Relaxed structures: Y3InS6

A uniaxial stress strained Y3InS6 along [100]. Positive strain is tensile. Indices refer to the conventional cell of the ordered crystal (Cmc21). The atoms and the rest of the lattice relaxed, so that the only stress is the imposed one.

Y3InS6 (Cmc21), relaxed in HSE06 (VASP):
{"group": "Cmc2_1", "cell": {"a": 10.684, "b": 13.367, "c": 6.573}, "sites": [["In", "4a", 0, 0.2989, 0.3998], ["S", "4a", 0, 0.2811, 0.7666], ["S", "4a", 0, 0.4661, 0.2311], ["S", "8b", 0.1625, 0.0301, 0.7222], ["S", "8b", 0.1718, 0.2281, 0.1962], ["Y", "4a", 0, 0.0964, 0.013], ["Y", "8b", 0.1867, 0.4007, 0.9278]]}

Y3InS6 (Cmc21), -0.75% uniaxial strain along [100], relaxed in HSE06 (VASP):
{"group": "Cmc2_1", "cell": {"a": 10.604, "b": 13.391, "c": 6.584}, "sites": [["In", "4a", 0, 0.2991, 0.4001], ["S", "4a", 0, 0.281, 0.7662], ["S", "4a", 0, 0.4661, 0.2318], ["S", "8b", 0.1624, 0.0298, 0.7222], ["S", "8b", 0.1724, 0.2283, 0.1958], ["Y", "4a", 0, 0.0967, 0.0133], ["Y", "8b", 0.1868, 0.4008, 0.9277]]}

Y3InS6 (Cmc21), -0.75% uniaxial strain along [100], relaxed in PBEsol (VASP):
{"group": "Cmc2_1", "cell": {"a": 10.508, "b": 13.212, "c": 6.53}, "sites": [["In", "4a", 0, 0.2983, 0.4012], ["S", "4a", 0, 0.2785, 0.7699], ["S", "4a", 0, 0.4679, 0.2297], ["S", "8b", 0.1625, 0.0325, 0.7238], ["S", "8b", 0.1746, 0.2285, 0.1928], ["Y", "4a", 0, 0.0955, 0.0182], ["Y", "8b", 0.1859, 0.4019, 0.9254]]}

Y3InS6 (Cmc21), -0.75% uniaxial strain along [100], relaxed in r2SCAN (VASP):
{"group": "Cmc2_1", "cell": {"a": 10.637, "b": 13.409, "c": 6.602}, "sites": [["In", "4a", 0, 0.2988, 0.4006], ["S", "4a", 0, 0.2805, 0.7663], ["S", "4a", 0, 0.466, 0.2318], ["S", "8b", 0.1626, 0.0308, 0.7222], ["S", "8b", 0.1725, 0.228, 0.1961], ["Y", "4a", 0, 0.0963, 0.0138], ["Y", "8b", 0.1866, 0.401, 0.927]]}

Y3InS6 (Cmc21), -1.5% uniaxial strain along [100], relaxed in HSE06 (VASP):
{"group": "Cmc2_1", "cell": {"a": 10.524, "b": 13.415, "c": 6.596}, "sites": [["In", "4a", 0, 0.2994, 0.4005], ["S", "4a", 0, 0.2809, 0.7658], ["S", "4a", 0, 0.4662, 0.2325], ["S", "8b", 0.1624, 0.0295, 0.7223], ["S", "8b", 0.1729, 0.2285, 0.1955], ["Y", "4a", 0, 0.097, 0.0135], ["Y", "8b", 0.1869, 0.4009, 0.9276]]}

Y3InS6 (Cmc21), -1.5% uniaxial strain along [100], relaxed in PBEsol (VASP):
{"group": "Cmc2_1", "cell": {"a": 10.429, "b": 13.237, "c": 6.543}, "sites": [["In", "4a", 0, 0.2986, 0.4015], ["S", "4a", 0, 0.2784, 0.7695], ["S", "4a", 0, 0.468, 0.2302], ["S", "8b", 0.1624, 0.0323, 0.7239], ["S", "8b", 0.1752, 0.2288, 0.1924], ["Y", "4a", 0, 0.0958, 0.0185], ["Y", "8b", 0.186, 0.402, 0.9253]]}

Y3InS6 (Cmc21), -1.5% uniaxial strain along [100], relaxed in r2SCAN (VASP):
{"group": "Cmc2_1", "cell": {"a": 10.556, "b": 13.433, "c": 6.613}, "sites": [["In", "4a", 0, 0.2991, 0.4009], ["S", "4a", 0, 0.2804, 0.7658], ["S", "4a", 0, 0.4661, 0.2325], ["S", "8b", 0.1625, 0.0305, 0.7222], ["S", "8b", 0.173, 0.2282, 0.1958], ["Y", "4a", 0, 0.0967, 0.0141], ["Y", "8b", 0.1867, 0.4011, 0.9269]]}

Y3InS6 (Cmc21), -2.25% uniaxial strain along [100], relaxed in HSE06 (VASP):
{"group": "Cmc2_1", "cell": {"a": 10.443, "b": 13.439, "c": 6.608}, "sites": [["In", "4a", 0, 0.2998, 0.4008], ["S", "4a", 0, 0.2809, 0.7654], ["S", "4a", 0, 0.4662, 0.2331], ["S", "8b", 0.1623, 0.0292, 0.7222], ["S", "8b", 0.1735, 0.2287, 0.1952], ["Y", "4a", 0, 0.0974, 0.0137], ["Y", "8b", 0.187, 0.4009, 0.9276]]}

Y3InS6 (Cmc21), -2.25% uniaxial strain along [100], relaxed in PBEsol (VASP):
{"group": "Cmc2_1", "cell": {"a": 10.35, "b": 13.263, "c": 6.555}, "sites": [["In", "4a", 0, 0.2989, 0.4019], ["S", "4a", 0, 0.2784, 0.769], ["S", "4a", 0, 0.468, 0.2308], ["S", "8b", 0.1623, 0.032, 0.7239], ["S", "8b", 0.1758, 0.2289, 0.1921], ["Y", "4a", 0, 0.0962, 0.0188], ["Y", "8b", 0.1862, 0.402, 0.9252]]}

Y3InS6 (Cmc21), -2.25% uniaxial strain along [100], relaxed in r2SCAN (VASP):
{"group": "Cmc2_1", "cell": {"a": 10.476, "b": 13.457, "c": 6.625}, "sites": [["In", "4a", 0, 0.2995, 0.4012], ["S", "4a", 0, 0.2804, 0.7654], ["S", "4a", 0, 0.4662, 0.2331], ["S", "8b", 0.1624, 0.0302, 0.7222], ["S", "8b", 0.1736, 0.2285, 0.1954], ["Y", "4a", 0, 0.097, 0.0142], ["Y", "8b", 0.1869, 0.4011, 0.9269]]}

Y3InS6 (Cmc21), -2.25% uniaxial strain along [100], other dimensions held, relaxed in HSE06 (VASP):
{"group": "Cmc2_1", "cell": {"a": 10.443, "b": 13.367, "c": 6.573}, "sites": [["In", "4a", 0, 0.2994, 0.4008], ["S", "4a", 0, 0.2802, 0.7661], ["S", "4a", 0, 0.4665, 0.2324], ["S", "8b", 0.1623, 0.0301, 0.7227], ["S", "8b", 0.1739, 0.2287, 0.1947], ["Y", "4a", 0, 0.0971, 0.0147], ["Y", "8b", 0.1867, 0.4011, 0.9272]]}

Y3InS6 (Cmc21), -2.25% uniaxial strain along [100], other dimensions held, relaxed in PBEsol (VASP):
{"group": "Cmc2_1", "cell": {"a": 10.35, "b": 13.188, "c": 6.518}, "sites": [["In", "4a", 0, 0.2986, 0.4019], ["S", "4a", 0, 0.2776, 0.7698], ["S", "4a", 0, 0.4682, 0.2296], ["S", "8b", 0.1624, 0.0331, 0.7245], ["S", "8b", 0.1762, 0.229, 0.1916], ["Y", "4a", 0, 0.0958, 0.0201], ["Y", "8b", 0.1859, 0.4022, 0.9247]]}

Y3InS6 (Cmc21), -2.25% uniaxial strain along [100], other dimensions held, relaxed in r2SCAN (VASP):
{"group": "Cmc2_1", "cell": {"a": 10.476, "b": 13.384, "c": 6.59}, "sites": [["In", "4a", 0, 0.299, 0.4012], ["S", "4a", 0, 0.2797, 0.7661], ["S", "4a", 0, 0.4664, 0.2324], ["S", "8b", 0.1625, 0.0311, 0.7227], ["S", "8b", 0.1739, 0.2285, 0.1949], ["Y", "4a", 0, 0.0967, 0.0152], ["Y", "8b", 0.1865, 0.4013, 0.9265]]}
